Relaxed structures: HgZnS2

Films of HgZnS2 with (11-20) faces were cut to different thicknesses. Each has the bulk's composition, and bare surfaces. Indices refer to the conventional cell of the ordered crystal (P3m1). The in-plane lattice was held at the bulk's, and all atoms relaxed.

The (11-20) surface of HgZnS2 (P3m1), 3.9 Å film, relaxed in PBEsol (VASP):
8
Lattice="6.5785 0 0 0 6.8383 0 0 0 14.9715" pbc="T T F"
S 4.375 1.073 6.207
S 0.83 5.777 6.492
Zn 6.422 0.87 7.121
Hg 3.175 5.956 7.218
Hg 3.175 2.537 7.753
Zn 6.422 4.29 7.851
S 0.83 2.358 8.48
S 4.375 4.492 8.764

The (11-20) surface of HgZnS2 (P3m1), 5.9 Å film, relaxed in PBEsol (VASP):
12
Lattice="6.5785 0 0 0 6.8383 0 0 0 16.943" pbc="T T F"
S 4.366 1.306 6.258
S 0.732 5.536 6.486
Hg 3.054 6.162 6.751
Zn 6.411 0.713 6.966
S 0.828 2.188 8.471
Hg 3.485 2.272 8.471
Zn 0.078 4.487 8.471
S 4.309 4.65 8.471
Zn 6.411 0.713 9.977
Hg 3.054 6.162 10.192
S 0.732 5.536 10.457
S 4.366 1.306 10.685

The (11-20) surface of HgZnS2 (P3m1), 7.9 Å film, relaxed in PBEsol (VASP):
16
Lattice="6.5785 0 0 0 6.8383 0 0 0 18.9145" pbc="T T F"
S 4.36 1.234 6.158
S 0.73 5.612 6.54
Hg 3.08 6.117 6.887
Zn 6.367 0.761 7.055
Hg 3.347 2.278 8.21
Zn 0.058 4.514 8.448
S 0.786 2.241 8.501
S 4.296 4.596 8.525
S 4.296 1.177 10.39
S 0.786 5.66 10.414
Zn 0.058 1.095 10.466
Hg 3.347 5.697 10.704
Zn 6.367 4.181 11.86
Hg 3.08 2.698 12.027
S 0.73 2.193 12.375
S 4.36 4.653 12.757
